Relaxed structures: HfCrN

Films of HfCrN with (100) faces were cut to different thicknesses. Each has the bulk's composition, and bare surfaces. Indices refer to the conventional cell of the ordered crystal (P4/nmm). The in-plane lattice was held at the bulk's, and all atoms relaxed.

HfCrN (P4/nmm), relaxed in PBEsol:
{"group": "P4/nmm", "origin": 2, "cell": {"a": 3.097, "c": 7.265}, "sites": [["Cr", "2c", 0.25, 0.25, 0.9245], ["Hf", "2c", 0.25, 0.25, 0.3328], ["N", "2c", 0.25, 0.25, 0.6446]]}

The (100) surface of HfCrN (P4/nmm), 4.6 Å film, spin-polarized, relaxed in PBEsol (doubtful):
9
Lattice="3.0973 0 0 0 7.2641 0 0 0 16.0978" pbc="T T F"
Hf 0 2.606 6.524
N 0 4.661 6.5
Cr 0 6.62 6.681
Cr 1.549 0.501 8.049
N 1.549 2.555 8.049
Hf 1.549 4.781 8.049
Cr 0 6.62 9.417
Hf 0 2.606 9.574
N 0 4.661 9.597

The (100) surface of HfCrN (P4/nmm), 4.6 Å film, spin-polarized, relaxed in r2SCAN (doubtful):
9
Lattice="3.1024 0 0 0 7.368 0 0 0 16.0978" pbc="T T F"
Cr 0 6.75 6.313
Hf 0 2.646 6.493
N 0 4.658 6.539
Cr 1.551 0.494 8.049
N 1.551 2.62 8.049
Hf 1.551 4.896 8.049
Hf 0 2.646 9.604
N 0 4.658 9.559
Cr 0 6.75 9.785

The (100) surface of HfCrN (P4/nmm), 6.2 Å film, spin-polarized, relaxed in PBEsol:
12
Lattice="3.0973 0 0 0 7.2641 0 0 0 17.6466" pbc="T T F"
Hf 0 2.752 6.42
N 0 4.812 6.574
Cr 0 6.75 6.834
N 1.549 2.597 7.93
Cr 1.549 0.583 7.99
Hf 1.549 4.833 8.092
Hf 0 2.431 9.554
N 0 4.668 9.717
Cr 0 6.682 9.656
Cr 1.549 0.514 10.813
N 1.549 2.452 11.073
Hf 1.549 4.512 11.227

The (100) surface of HfCrN (P4/nmm), 6.2 Å film, spin-polarized, relaxed in r2SCAN (doubtful):
12
Lattice="3.1024 0 0 0 7.368 0 0 0 17.6466" pbc="T T F"
Cr 0 6.76 6.321
Hf 0 2.732 6.425
N 0 4.753 6.542
Cr 1.551 0.558 7.836
N 1.551 2.66 7.976
Hf 1.551 4.934 8.045
Hf 0 2.434 9.602
N 0 4.708 9.671
Cr 0 6.81 9.811
N 1.551 2.615 11.104
Hf 1.551 4.636 11.222
Cr 1.551 0.608 11.326

The (100) surface of HfCrN (P4/nmm), 7.7 Å film, spin-polarized, relaxed in PBEsol (doubtful):
15
Lattice="3.0973 0 0 0 7.2641 0 0 0 19.1955" pbc="T T F"
Hf 0 2.609 6.503
N 0 4.678 6.514
Cr 0 6.661 6.74
Cr 1.549 0.524 8.05
N 1.549 2.545 7.974
Hf 1.549 4.805 8.013
Hf 0 2.45 9.598
N 0 4.644 9.598
Cr 0 6.664 9.598
Cr 1.549 0.524 11.146
N 1.549 2.545 11.222
Hf 1.549 4.805 11.183
Cr 0 6.661 12.455
Hf 0 2.609 12.692
N 0 4.678 12.681

The (100) surface of HfCrN (P4/nmm), 7.7 Å film, spin-polarized, relaxed in r2SCAN (doubtful):
15
Lattice="3.1024 0 0 0 7.368 0 0 0 19.1955" pbc="T T F"
Cr 0 6.777 6.321
Hf 0 2.611 6.409
N 0 4.684 6.506
N 1.551 2.623 7.939
Hf 1.551 4.84 7.919
Cr 1.551 0.549 8.001
Hf 0 2.514 9.598
N 0 4.749 9.598
Cr 0 6.789 9.598
Cr 1.551 0.549 11.194
N 1.551 2.623 11.256
Hf 1.551 4.84 11.276
N 0 4.684 12.69
Hf 0 2.611 12.786
Cr 0 6.777 12.874

The (100) surface of HfCrN (P4/nmm), 9.3 Å film, spin-polarized, relaxed in PBEsol (doubtful):
18
Lattice="3.0973 0 0 0 7.2641 0 0 0 20.7444" pbc="T T F"
Hf 0 2.722 6.461
N 0 4.793 6.545
Cr 0 6.75 6.762
N 1.549 2.626 7.949
Cr 1.549 0.6 8.026
Hf 1.549 4.882 8.053
Hf 0 2.477 9.541
N 0 4.709 9.628
Cr 0 6.73 9.667
Cr 1.549 0.534 11.077
N 1.549 2.555 11.116
Hf 1.549 4.787 11.203
Hf 0 2.382 12.692
Cr 0 6.664 12.719
N 0 4.638 12.796
Cr 1.549 0.514 13.982
N 1.549 2.471 14.199
Hf 1.549 4.542 14.283

The (100) surface of HfCrN (P4/nmm), 9.3 Å film, spin-polarized, relaxed in r2SCAN (doubtful):
18
Lattice="3.1024 0 0 0 7.368 0 0 0 20.7444" pbc="T T F"
Cr 0 6.731 6.27
Hf 0 2.568 6.396
N 0 4.614 6.456
N 1.551 2.574 7.95
Hf 1.551 4.817 7.895
Cr 1.551 0.493 7.978
Cr 0 6.748 9.502
Hf 0 2.474 9.575
N 0 4.702 9.553
Cr 1.551 0.62 11.242
N 1.551 2.666 11.192
Hf 1.551 4.894 11.169
Hf 0 2.551 12.849
N 0 4.794 12.794
Cr 0 6.875 12.767
N 1.551 2.754 14.288
Hf 1.551 4.8 14.349
Cr 1.551 0.637 14.474
